Trigonal GaVC2 from first principles

The starting structure is that of SiC (F-43m), with Si replaced by equal parts of Ga and V in one ordered arrangement.

Method
We optimised the atoms and lattice with plane-wave PBEsol in GPAW, keeping the symmetry. We then ran optB86b-vdW (VASP) on the result. For comparison we relaxed it with the machine-learned potential MACE-MPA-0.

Computing times, on virtual CPUs of a shared server
Method | k-points | One run
PBEsol (GPAW) | 11×11×11 | 2.1 min on 2 CPUs
optB86b-vdW (VASP) | 11×11×11 | not given
MACE-MPA-0 | n/a | under 1 s on 1 CPU
One run is the wall time to compute the 4-atom cell from scratch, at fixed geometry with those k-points, plus any analysis of its bands, orbitals and charges, which differs between methods.

The formation energy's elemental references include diamond-cubic C. In PBEsol, the conduction edge lies off the points of symmetry and was only roughly located, which at times puts the electron mass 10% or more off.

Structure
The crystal is trigonal (R3m). Its primitive cell in JSON:
{"lattice_angstrom": [[-3.2857, 0.0, 0.0], [1.6428, -2.8455, 0.0], [1.6428, 0.9485, 5.1701]], "species": ["C", "C", "V", "Ga"], "fractional": [[0.9868, 0.9934, 0.9801], [0.0158, 0.5079, 0.5237], [0.7532, 0.8766, 0.6298], [0.7442, 0.3721, 0.1164]]}

Properties
Property | Method and value
Band gap (eV) | PBEsol gives 0.56, optB86b-vdW gives 0.52
Formation energy (eV/atom) | PBEsol gives 0.470, MACE-MPA-0 gives 0.286
Volume per atom (Å³) | PBEsol gives 12.08, MACE-MPA-0 gives 12.05
Bulk modulus (GPa) | PBEsol gives 176, MACE-MPA-0 gives 163
Harmonic-mean electron mass (m_e) | PBEsol gives 0.632, optB86b-vdW gives 0.563

In PBEsol the gap is indirect; the conduction edge is mainly V d. In VASP, PBEsol gives a formation energy of 0.413 eV/atom and a harmonic-mean electron mass of 0.565 m_e.

Stability
At 0 K, PBEsol finds no imaginary vibration at the zone centre. In PBEsol it is unstable against its elements.